Relaxed structures: GaP

In GaP, every P atom was replaced by N, As or Sb. Each began in the structure of GaP, and the atoms and the lattice relaxed within its symmetry.

GaAs (P63mc), held on the lattice of GaP, relaxed in PBE (VASP):
{"group": "P6_3mc", "cell": {"a": 3.882, "c": 6.395}, "sites": [["As", "2b", "1/3", "2/3", 0.3738], ["Ga", "2b", "1/3", "2/3", 0.0002]]}
